Relaxed structures: Ca2Pt2Cd

The outermost plane of Pt on both faces of a (010) film of Ca2Pt2Cd was replaced by Ni, Pd or Au. The film has 15 atoms in its cell. They relaxed, at the in-plane lattice that an earlier step gave it.

A (010) film of Ca2Pt2Cd, about 9 Å thick, relaxed in PBEsol:
15
Lattice="4.4331 0 0 0 8.4561 0 0 0 21.4319" pbc="T T F"
Pt 0 0 6.77
Ca 2.217 1.72 7.7
Ca 2.217 6.736 7.7
Cd 0 4.228 7.828
Pt 0 0 9.278
Pt 2.217 4.228 9.371
Cd 2.217 0 10.716
Ca 0 2.547 10.716
Ca 0 5.909 10.716
Pt 2.217 4.228 12.061
Pt 0 0 12.154
Cd 0 4.228 13.603
Ca 2.217 1.72 13.732
Ca 2.217 6.736 13.732
Pt 0 0 14.662

A (010) film of Ca2Pt2Cd, about 9 Å thick, with Ni for the outermost Pt, relaxed in PBEsol:
15
Lattice="4.4331 0 0 0 8.4561 0 0 0 20.8921" pbc="T T F"
Ni 0 0 6.598
Ca 2.217 1.722 7.503
Ca 2.217 6.734 7.503
Cd 0 4.228 7.554
Pt 0 0 8.924
Pt 2.217 4.228 9.109
Cd 2.217 0 10.446
Ca 0 2.531 10.446
Ca 0 5.926 10.446
Pt 2.217 4.228 11.783
Pt 0 0 11.968
Cd 0 4.228 13.338
Ca 2.217 1.722 13.39
Ca 2.217 6.734 13.39
Ni 0 0 14.294

A (010) film of Ca2Pt2Cd, about 9 Å thick, with Pd for the outermost Pt, relaxed in PBEsol:
15
Lattice="4.4331 0 0 0 8.4561 0 0 0 20.8921" pbc="T T F"
Pd 0 0 6.437
Ca 2.217 1.721 7.496
Ca 2.217 6.735 7.496
Cd 0 4.228 7.557
Pt 0 0 8.965
Pt 2.217 4.228 9.104
Cd 2.217 0 10.446
Ca 0 2.537 10.446
Ca 0 5.919 10.446
Pt 2.217 4.228 11.788
Pt 0 0 11.927
Cd 0 4.228 13.335
Ca 2.217 1.721 13.396
Ca 2.217 6.735 13.396
Pd 0 0 14.455

A (010) film of Ca2Pt2Cd, about 9 Å thick, with Au for the outermost Pt, relaxed in PBEsol:
15
Lattice="4.4331 0 0 0 8.4561 0 0 0 20.8921" pbc="T T F"
Au 0 0 6.243
Ca 2.217 1.757 7.481
Ca 2.217 6.699 7.481
Cd 0 4.228 7.564
Pt 0 0 8.886
Pt 2.217 4.228 9.105
Cd 2.217 0 10.446
Ca 0 2.521 10.446
Ca 0 5.935 10.446
Pt 2.217 4.228 11.787
Pt 0 0 12.006
Cd 0 4.228 13.328
Ca 2.217 1.757 13.411
Ca 2.217 6.699 13.411
Au 0 0 14.649
